Crystal record: Nb2CSi (Pmm2)

Nb2CSi was modelled from W2CSi (Pmm2; itself made from WC by substitution) by replacing W by Nb.

The geometry is from r2SCAN (our DFT code, 500 eV cutoff) under symmetry constraints. Values from the hybrid HSE06 (our DFT code) follow a separate relaxation.

Computing times, on virtual CPUs of a shared AMD EPYC server
Method | k-points | One run
r2SCAN (our DFT code) | 13×12×6 | 51 s on 1 CPU
r2SCAN (VASP) | 13×12×6 | not given
LAK (VASP) | 13×12×6 | not given
rMS-RPBEl (VASP) | 13×12×6 | not given
HSE06 (our DFT code) | 11×10×5 | 69 s on 2 CPUs
HSE12+SOC (our DFT code) | 11×10×5 | 3 min on 8 CPUs
One run is the wall time to compute the 4-atom cell from scratch, at fixed geometry with those k-points, plus any analysis of its bands, orbitals and charges, which differs between methods.

A machine-learned potential finds that this structure, once disturbed, distorts and gains at least 7 meV per atom. The formation energy's elemental references include diamond-cubic C. The plasma energy is the unscreened one, from the bands' slopes on the Fermi surface, which was sampled on a fine grid of its own, and not on the k-mesh. It is not the plasmon's energy, which is shifted by transitions between bands. Among metals that have been measured, Drude fits to optical data mostly come within 10% of such values for simple and noble metals. They are up to about 40% lower for transition metals and their compounds, and lower still for strongly correlated ones. The mean over directions is a root mean square. The product ρλ of resistivity and mean free path follows from the Fermi surface alone, which was sampled on a fine grid of its own, and not on the k-mesh. It assumes one mean free path λ for all electrons, and gives neither ρ nor λ by itself. The smaller it is, the less resistivity a thin film's or wire's surfaces add. As a guide to real films it is rough: among metals that have been measured, fits to resistivity against thickness match it for some, and are larger for most, at times tenfold. The mean over directions is a harmonic one. HSE06 tends to make a metal's bands too wide and its moments too large, so a GGA is often nearer to measurement.

Orthorhombic, Pmm2 (No. 25), with a = 2.895 Å, b = 3.057 Å, c = 6.588 Å
C 1c (1/2, 0, 0.664)
Si 1d (1/2, 1/2, 0.196)
Nb 1a (0, 0, 0.925), 1b (0, 1/2, 0.548)

Method | Formation energy (eV/atom) | Volume per atom (Å³) | Drude plasma energy (mean over directions), in eV | Resistivity times mean free path, ρλ (mean over directions), in 10⁻¹⁶ Ω m²
r2SCAN | −0.214 | 14.57 | 3.36 | 16.8
HSE06 | −0.236 | 14.27 | n/a | n/a

It has no band gap in r2SCAN, and the states at the Fermi level are mainly Nb d. It has none in HSE06 or HSE12+SOC either.

At 0 K, PBEsol in our DFT code finds no imaginary vibration at the zone centre.